Relaxed structures: PtAg5

Films of PtAg5 with (110) faces were cut to different thicknesses. Each has the bulk's composition, and bare surfaces. Indices refer to the conventional cell of the ordered crystal (P4/mmm). On the cubic axes of the simpler crystal in which Ag and Pt aren't told apart, (110) is of the type {100}. The in-plane lattice was held at the bulk's, and all atoms relaxed.

The (110) surface of PtAg5 (P4/mmm), 4.0 Å film, relaxed in r2SCAN:
12
Lattice="12.3289 0 0 0 4.047 0 0 0 15.0031" pbc="T T F"
Ag 1.984 0 6.439
Ag 10.344 0 6.439
Ag 6.164 0 6.515
Ag 4.058 2.024 6.527
Ag 8.271 2.024 6.527
Pt 0 2.024 6.635
Pt 0 0 8.369
Ag 4.058 0 8.476
Ag 8.271 0 8.476
Ag 6.164 2.024 8.488
Ag 1.984 2.024 8.564
Ag 10.344 2.024 8.564

The (110) surface of PtAg5 (P4/mmm), 4.0 Å film, relaxed in PBEsol:
12
Lattice="12.1691 0 0 0 4.0063 0 0 0 15.0031" pbc="T T F"
Ag 1.965 0 6.456
Ag 6.085 0 6.527
Ag 10.204 0 6.456
Ag 4.008 2.003 6.535
Ag 8.161 2.003 6.535
Pt 0 2.003 6.632
Pt 0 0 8.372
Ag 4.008 0 8.468
Ag 8.161 0 8.468
Ag 1.965 2.003 8.547
Ag 6.085 2.003 8.477
Ag 10.204 2.003 8.547

The (110) surface of PtAg5 (P4/mmm), 6.0 Å film, relaxed in r2SCAN:
18
Lattice="12.3289 0 0 0 4.047 0 0 0 17.0062" pbc="T T F"
Ag 1.956 0 6.439
Ag 10.373 0 6.439
Ag 6.164 0 6.475
Ag 4.082 2.024 6.465
Ag 8.247 2.024 6.465
Pt 0 2.024 6.712
Pt 0 0 8.503
Ag 4.094 0 8.503
Ag 8.235 0 8.503
Ag 2.108 2.024 8.503
Ag 6.164 2.024 8.503
Ag 10.221 2.024 8.503
Pt 0 2.024 10.294
Ag 6.164 0 10.531
Ag 4.082 2.024 10.541
Ag 8.247 2.024 10.541
Ag 1.956 0 10.567
Ag 10.373 0 10.567

The (110) surface of PtAg5 (P4/mmm), 6.0 Å film, relaxed in PBEsol:
18
Lattice="12.1691 0 0 0 4.0063 0 0 0 17.0062" pbc="T T F"
Ag 1.941 0 6.467
Ag 6.085 0 6.508
Ag 10.228 0 6.467
Ag 4.029 2.003 6.492
Ag 8.14 2.003 6.492
Pt 0 2.003 6.708
Pt 0 0 8.503
Ag 4.037 0 8.503
Ag 8.132 0 8.503
Ag 2.074 2.003 8.503
Ag 6.085 2.003 8.503
Ag 10.095 2.003 8.503
Pt 0 2.003 10.298
Ag 1.941 0 10.54
Ag 6.085 0 10.499
Ag 10.228 0 10.54
Ag 4.029 2.003 10.514
Ag 8.14 2.003 10.514

The (110) surface of PtAg5 (P4/mmm), 8.0 Å film, relaxed in r2SCAN:
24
Lattice="12.3289 0 0 0 4.047 0 0 0 19.0093" pbc="T T F"
Ag 6.164 0 6.414
Ag 4.077 2.024 6.434
Ag 8.252 2.024 6.434
Ag 1.959 0 6.47
Ag 10.37 0 6.47
Pt 0 2.024 6.757
Ag 4.134 0 8.445
Ag 8.195 0 8.445
Ag 6.164 2.024 8.447
Ag 2.105 2.024 8.509
Ag 10.224 2.024 8.509
Pt 0 0 8.559
Ag 2.105 0 10.501
Ag 10.224 0 10.501
Pt 0 2.024 10.451
Ag 6.164 0 10.562
Ag 4.134 2.024 10.564
Ag 8.195 2.024 10.564
Pt 0 0 12.253
Ag 1.959 2.024 12.539
Ag 10.37 2.024 12.539
Ag 4.077 0 12.575
Ag 8.252 0 12.575
Ag 6.164 2.024 12.595

The (110) surface of PtAg5 (P4/mmm), 8.0 Å film, relaxed in PBEsol:
24
Lattice="12.1691 0 0 0 4.0063 0 0 0 19.0093" pbc="T T F"
Ag 1.942 0 6.498
Ag 6.085 0 6.454
Ag 10.227 0 6.498
Ag 4.025 2.003 6.47
Ag 8.144 2.003 6.47
Pt 0 2.003 6.753
Ag 4.076 0 8.459
Ag 8.093 0 8.459
Ag 2.07 2.003 8.517
Ag 6.085 2.003 8.462
Ag 10.099 2.003 8.517
Pt 0 0 8.554
Ag 2.07 0 10.493
Ag 6.085 0 10.547
Ag 10.099 0 10.493
Pt 0 2.003 10.455
Ag 4.076 2.003 10.55
Ag 8.093 2.003 10.55
Pt 0 0 12.257
Ag 4.025 0 12.539
Ag 8.144 0 12.539
Ag 1.942 2.003 12.511
Ag 10.227 2.003 12.511
Ag 6.085 2.003 12.556
